Relaxed structures: BiVSe4

The crystal structure of BiVSe4 was changed from Cmcm to P21 or P21/m. The composition was held, and the atoms and the lattice relaxed within each structure's symmetry.

BiVSe4 (Cmcm), unstable to distortion according to a learned potential, relaxed in PBEsol (GPAW):
{"group": "Cmcm", "cell": {"a": 9.106, "b": 7.689, "c": 9.718}, "sites": [["Bi", "4c", 0, 0.0202, 0.75], ["Se", "8f", 0, 0.2347, 0.0536], ["Se", "8g", 0.1898, 0.4101, 0.75], ["V", "4c", 0, 0.4039, 0.25]]}

BiVSe4 (Cmcm), unstable to distortion according to a learned potential, relaxed in PBE+D3(BJ) (our DFT code):
{"group": "Cmcm", "cell": {"a": 9.124, "b": 7.769, "c": 9.602}, "sites": [["Bi", "4c", 0, 0.0202, 0.75], ["Se", "8f", 0, 0.2351, 0.0505], ["Se", "8g", 0.1901, 0.4124, 0.75], ["V", "4c", 0, 0.4031, 0.25]]}

BiVSe4 (Cmcm), unstable to distortion according to a learned potential, relaxed in LDA (CP2K):
{"group": "Cmcm", "cell": {"a": 9.034, "b": 7.755, "c": 9.48}, "sites": [["Bi", "4c", 0, 0.0119, 0.75], ["Se", "8f", 0, 0.2393, 0.0491], ["Se", "8g", 0.1886, 0.4092, 0.75], ["V", "4c", 0, 0.4047, 0.25]]}

BiVSe4 (P21/m), started as P21, unstable to distortion according to a learned potential, relaxed in PBE+D3(BJ) (our DFT code):
{"group": "P2_1/m", "cell": {"a": 6.187, "b": 9.603, "c": 6.601, "beta": 114.98}, "sites": [["Bi", "2e", 0.1578, 0.75, 0.0561], ["Se", "2e", 0.353, 0.75, 0.5468], ["Se", "2e", 0.3594, 0.25, 0.8431], ["Se", "4f", 0.0795, 0.0577, 0.287], ["V", "2e", 0.2936, 0.25, 0.4701]]}

BiVSe4 (P21/m), started as P21, unstable to distortion according to a learned potential, relaxed in LDA (CP2K):
{"group": "P2_1/m", "cell": {"a": 6.205, "b": 9.686, "c": 6.494, "beta": 115.28}, "sites": [["Bi", "2e", 0.1753, 0.75, 0.0345], ["Se", "2e", 0.3416, 0.25, 0.8499], ["Se", "2e", 0.3537, 0.75, 0.5221], ["Se", "4f", 0.0802, 0.0595, 0.295], ["V", "2e", 0.2877, 0.25, 0.4793]]}

BiVSe4 (P21/m), started as P21/m, unstable to distortion according to a learned potential, relaxed in PBEsol (GPAW):
{"group": "P2_1/m", "cell": {"a": 5.981, "b": 9.611, "c": 6.074, "beta": 103.15}, "sites": [["Bi", "2e", 0.0727, 0.75, 0.0082], ["Se", "2e", 0.3077, 0.75, 0.5451], ["Se", "2e", 0.3376, 0.25, 0.8406], ["Se", "4f", 0.1415, 0.0524, 0.2959], ["V", "2e", 0.323, 0.25, 0.462]]}

BiVSe4 (P21/m), started as P21/m, unstable to distortion according to a learned potential, relaxed in PBE+D3(BJ) (our DFT code):
{"group": "P2_1/m", "cell": {"a": 6.009, "b": 9.407, "c": 6.056, "beta": 100.46}, "sites": [["Bi", "2e", 0.071, 0.75, 0.9902], ["Se", "2e", 0.2987, 0.75, 0.5689], ["Se", "2e", 0.3413, 0.25, 0.8285], ["Se", "4f", 0.158, 0.0462, 0.2926], ["V", "2e", 0.3339, 0.25, 0.4513]]}

BiVSe4 (P21/m), started as P21/m, unstable to distortion according to a learned potential, relaxed in LDA (CP2K):
{"group": "P2_1/m", "cell": {"a": 5.981, "b": 9.257, "c": 6.065, "beta": 100.32}, "sites": [["Bi", "2e", 0.0167, 0.75, 0.9421], ["Se", "2e", 0.1661, 0.25, 0.6595], ["Se", "2e", 0.4376, 0.75, 0.6934], ["Se", "4f", 0.3043, 0.5437, 0.1555], ["V", "2e", 0.4551, 0.75, 0.331]]}
